Computed properties of Mg3Sn2O5 (Immm)

This crystal was modelled from Mg3Zn2O5 (Immm; itself made from MgO by substitution) by replacing Zn by Sn.

How was it computed?
Structure relaxed by PBE in a DFT program. Relaxed separately: the machine-learned potential MACE-MPA-0.

Computing times, on virtual CPUs of a shared Intel Xeon (Granite Rapids) server
Method | k-points | One run
PBE | 10×10×10 | 1.9 min on 2 CPUs
r2SCAN | 10×10×10 | 4.2 min on 1 CPU
HSE06 | 6×6×6 | 2.3 min on 6 CPUs
MACE-MPA-0 | n/a | under 1 s on 1 CPU
One run is the wall time to compute the 10-atom cell from scratch, at fixed geometry with those k-points, plus any analysis of its bands, orbitals and charges, which differs between methods.

An atom moved by 1.2 Å as the cell relaxed, so its bonds may not be those that it was built with. The cell's proportions changed by 37% as it relaxed.

Where are the atoms?
The crystal is orthorhombic (Immm). Its primitive cell in JSON:
{"lattice_angstrom": [[-3.1025, 0.0, 0.0], [0.0, -4.2183, 0.0], [1.5513, 2.1091, 10.2329]], "species": ["O", "O", "O", "O", "O", "Mg", "Mg", "Mg", "Sn", "Sn"], "fractional": [[0.0, 0.5, 0.0], [0.5748, 0.0748, 0.1496], [0.1389, 0.6389, 0.2778], [0.8611, 0.3611, 0.7222], [0.4252, 0.9252, 0.8504], [0.4262, 0.4262, 0.8525], [0.0, 0.0, 0.0], [0.5738, 0.5738, 0.1475], [0.8324, 0.8324, 0.6648], [0.1676, 0.1676, 0.3352]]}

Mg has 6 O at 2.05 to 2.18 Å; Sn has 4 O at 2.19 to 2.45 Å.

What does the calculation predict?
Property | PBE | MACE-MPA-0
Formation energy (eV/atom) | −1.984 | −2.157
Volume per atom (Å³) | 13.39 | 13.65
Highest TO phonon at Γ (cm⁻¹) | n/a | 520

It has no band gap in PBE.

What is known of its stability?
At 0 K, PBE finds a vibration that is very soft or unstable.